Crystal record: SmMn16Co12 (I-43m)

The starting structure is that of CaMn28 (I-43m), with Ca replaced by Sm, and the Mn on one of its sites replaced by Co.

VASP relaxed the atoms and the lattice in PBE, with PBE PAW potentials (Mn_pv, Co, Sm_3), a 520 eV cutoff, Gaussian smearing of 0.1 eV and 4×4×4 k-points along the computed cell's own vectors. The spins are collinear and spin–orbit coupling is left out, so no moment has an orbital part. An atom's moment is the part within a sphere round it, so the atoms' moments needn't add up to the cell's. In a test, such moments on V to Ni lay typically 0.2 to 0.4 μB from measured ordered moments.

Computing times, on virtual CPUs of a shared Intel Xeon server
Method | k-points | Work | Runs | Total CPU time
PBE (VASP) | 4×4×4 | 1 cell of 29 atoms, relaxed | 5 | 4.1 h
A total includes any relaxation, mostly from another method's geometry, and further runs for band edges, spin states, other properties or references, whose cells and meshes can differ.

The 4f electrons of Sm are frozen in the core, as in Sm³⁺, so no computed moment includes theirs. By Hund's rules the free ion has 0.71 μB, from spin and orbit together, and a crystal's field can lower that. The PBE formation energy is against the pure elements, each relaxed by the same method, and has no fitted corrections. In a test on known compounds, such values lay typically 0.05 eV per atom from measured enthalpies, and over 0.18 in one case of ten.

The crystal is cubic (I-43m). Its 29-atom cell in JSON:
{"lattice_angstrom": [[-4.3729, 4.3729, 4.3729], [4.3729, -4.3729, 4.3729], [4.3729, 4.3729, -4.3729]], "species": ["Mn", "Mn", "Mn", "Mn", "Mn", "Mn", "Mn", "Mn", "Mn", "Mn", "Mn", "Mn", "Mn", "Mn", "Mn", "Mn", "Co", "Co", "Co", "Co", "Co", "Co", "Co", "Co", "Co", "Co", "Co", "Co", "Sm"], "fractional": [[0.62, 0.0, 0.0], [0.0, 0.62, 0.0], [0.0, 0.0, 0.62], [0.38, 0.38, 0.38], [0.4055, 0.6822, 0.0], [0.7232, 0.3178, 0.3178], [0.4055, 0.0, 0.6822], [0.6822, 0.4055, 0.0], [0.0, 0.4055, 0.6822], [0.3178, 0.7232, 0.3178], [0.3178, 0.3178, 0.7232], [0.0, 0.6822, 0.4055], [0.6822, 0.0, 0.4055], [0.5945, 0.5945, 0.2768], [0.2768, 0.5945, 0.5945], [0.5945, 0.2768, 0.5945], [0.3849, 0.195, 0.0], [0.1899, 0.805, 0.805], [0.3849, 0.0, 0.195], [0.195, 0.3849, 0.0], [0.0, 0.3849, 0.195], [0.805, 0.1899, 0.805], [0.805, 0.805, 0.1899], [0.0, 0.195, 0.3849], [0.195, 0.0, 0.3849], [0.6151, 0.6151, 0.8101], [0.8101, 0.6151, 0.6151], [0.6151, 0.8101, 0.6151], [0.0, 0.0, 0.0]]}

Spin moments in μB, without the 4f electrons of Sm, in the same order of atoms:
PBE: 2.44 2.44 2.44 2.44 0.74 0.74 0.74 0.74 0.74 0.74 0.74 0.74 0.74 0.74 0.74 0.74 1.22 1.22 1.22 1.22 1.22 1.22 1.22 1.22 1.22 1.22 1.22 1.22 −0.18

Net spin moment of the 29-atom cell, without the 4f electrons of Sm: PBE gives 33.25 μB
Formation energy: PBE gives 0.147 eV/atom
Volume: PBE gives 11.53 Å³ per atom

In PBE the state given has parallel spins, and no gap or one of under 0.1 eV. Its spins started with sizes of 4 μB on Mn and 2.5 μB on Co. The crystal was relaxed from a start with parallel spins. No other order was tried, so the true one is left open. The relaxation kept the symmetry of the atoms and their starting spins. Any distortions of under 0.02 Å were then averaged out.

As the formation energy is positive, the crystal is unstable against its elements in this method.